Relaxed structures: WV2MoO10

In WV2MoO10, a fraction x of the V atoms was replaced by Nb. Every composition used one cell of 14 atoms with 2 of these sites, and the atoms and the lattice relaxed.

WV2MoO10 (P-4), spin-polarized, relaxed in PBEsol (VASP):
{"group": "P-4", "cell": {"a": 6.617, "c": 4.392}, "sites": [["Mo", "1b", 0, 0, 0.5], ["O", "2g", 0, 0.5, 0.2047], ["O", "4h", 0.004, 0.2184, 0.735], ["O", "4h", 0.2814, 0.5041, 0.7388], ["V", "2g", 0, 0.5, 0.8389], ["W", "1d", 0.5, 0.5, 0.5]]}

WV2MoO10 (P-4), spin-polarized, relaxed in LAK (VASP) (doubtful):
{"group": "P-4", "cell": {"a": 6.728, "c": 4.269}, "sites": [["Mo", "1b", 0, 0, 0.5], ["O", "2g", 0, 0.5, 0.2262], ["O", "4h", 0.0067, 0.2145, 0.7406], ["O", "4h", 0.2844, 0.5067, 0.7437], ["V", "2g", 0, 0.5, 0.8447], ["W", "1d", 0.5, 0.5, 0.5]]}

WNbVMoO10 (Pmm2), spin-polarized, relaxed in LAK (VASP):
{"group": "Pmm2", "cell": {"a": 6.878, "b": 6.889, "c": 4.176}, "sites": [["Mo", "1a", 0, 0, 0.5101], ["Nb", "1c", 0.5, 0, 0.1651], ["O", "1b", 0, 0.5, 0.2299], ["O", "1c", 0.5, 0, 0.7416], ["O", "2e", 0.2102, 0, 0.2571], ["O", "2f", 0.2837, 0.5, 0.7476], ["O", "2g", 0, 0.2162, 0.7458], ["O", "2h", 0.5, 0.2915, 0.2525], ["V", "1b", 0, 0.5, 0.8383], ["W", "1d", 0.5, 0.5, 0.5092]]}

WNb2MoO10 (P-4m2), relaxed in LAK (VASP):
{"group": "P-4m2", "cell": {"a": 7.01, "c": 4.117}, "sites": [["Mo", "1d", 0, 0, 0.5], ["Nb", "2g", 0, 0.5, 0.8245], ["O", "2g", 0, 0.5, 0.257], ["O", "4j", 0, 0.2154, 0.7451], ["O", "4k", 0.2898, 0.5, 0.7503], ["W", "1c", 0.5, 0.5, 0.5]]}
